Relaxed structures: TiTaNi4

In TiTaNi4, one Ti atom in 4 was replaced by Zr or Hf. All runs used one cell of 24 atoms, in which the atoms and the lattice relaxed.

Zr substituting for Ti in TiTaNi4 (F-43m), 1 in 4, spin-polarized, relaxed in PBE (VASP):
{"group": "P-43m", "cell": {"a": 6.774}, "sites": [["Ni", "4e", 0.3748, 0.3748, 0.3748], ["Ni", "12i", 0.1259, 0.1259, 0.3769], ["Ta", "4e", 0.2583, 0.2583, 0.7417], ["Ti", "3c", 0, 0.5, 0.5], ["Zr", "1a", 0, 0, 0]]}

Hf substituting for Ti in TiTaNi4 (F-43m), 1 in 4, spin-polarized, relaxed in PBE (VASP):
{"group": "P-43m", "cell": {"a": 6.769}, "sites": [["Hf", "1a", 0, 0, 0], ["Ni", "4e", 0.3747, 0.3747, 0.3747], ["Ni", "12i", 0.1255, 0.1255, 0.3761], ["Ta", "4e", 0.2573, 0.2573, 0.7427], ["Ti", "3c", 0, 0.5, 0.5]]}
